Computed properties of Ba2SrCaO4 (P4/mmm)

Ba2SrCaO4 was built from Sr3CaO4 (Pm-3m) by replacing 66.7% of the Sr by Ba in an ordered pattern.

The geometry is from HSE06 (VASP, 520 eV cutoff) under symmetry constraints. Values from r2SCAN (VASP) and the machine-learned potential SevenNet-0 follow a separate relaxation.

Computing times, on virtual CPUs of a shared Intel Xeon server
Method | k-points | One run
HSE06 (VASP) | 3×3×3 | 7.6 min on 6 CPUs
r2SCAN (VASP) | 5×5×5 | 3.3 min on 1 CPU
SCAN+rVV10 (VASP) | 5×5×5 | 3.4 min on 1 CPU
rSCAN (VASP) | 5×5×5 | 4.5 min on 1 CPU
HSE12 (VASP) | 3×3×3 | 6.7 min on 6 CPUs
SevenNet-0 | n/a | under 1 s on 1 CPU
One run is the wall time to compute the 8-atom cell from scratch, at fixed geometry with those k-points, plus any analysis of its bands, orbitals and charges, which differs between methods. Semilocal runs correct the energies, forces and stresses of HSE06 (VASP) and HSE12 (VASP) for a coarse k-mesh, and a single run's time leaves them out.

A machine-learned potential finds that this structure, once disturbed, distorts and gains at least 31 meV per atom. The HSE06 k-mesh is coarse, which can put its gap about 0.05 eV off.

The crystal is tetragonal (P4/mmm). Its primitive cell in extended XYZ format, in Å:
8
Lattice="5.3073 0 0 0 5.3073 0 0 0 5.2964" pbc="T T T"
O 2.654 2.654 2.648
O 2.654 0 0
O 0 2.654 0
O 0 0 2.648
Ca 0 0 0
Ba 0 2.654 2.648
Ba 2.654 0 2.648
Sr 2.654 2.654 0

Ba has 6 O at 2.65 Å; Sr has 6 O at 2.65 Å; Ca has 6 O at 2.65 Å.

At 0 K, PBEsol in the program VASP finds it unstable, with imaginary vibration at the zone centre (down to 210i cm⁻¹).

Property | Method and value
Band gap (eV) | HSE06 gives 3.55, r2SCAN gives 2.55
Formation energy (eV/atom) | HSE06 gives −2.642, r2SCAN gives −2.840, SevenNet-0 gives −2.585
Volume per atom (Å³) | HSE06 gives 18.65, r2SCAN gives 18.75, SevenNet-0 gives 19.34
Bulk modulus (GPa) | HSE06 gives 86, r2SCAN gives 86, SevenNet-0 gives 76
Harmonic-mean electron mass (m_e) | HSE06 gives 0.514, r2SCAN gives 0.532
Shear modulus (GPa) | HSE06 gives 48, r2SCAN gives 47, SevenNet-0 gives 38

In HSE06 the gap is direct; the valence edge is mainly O p; the conduction edge is mainly Ba d, Ca d and Sr d.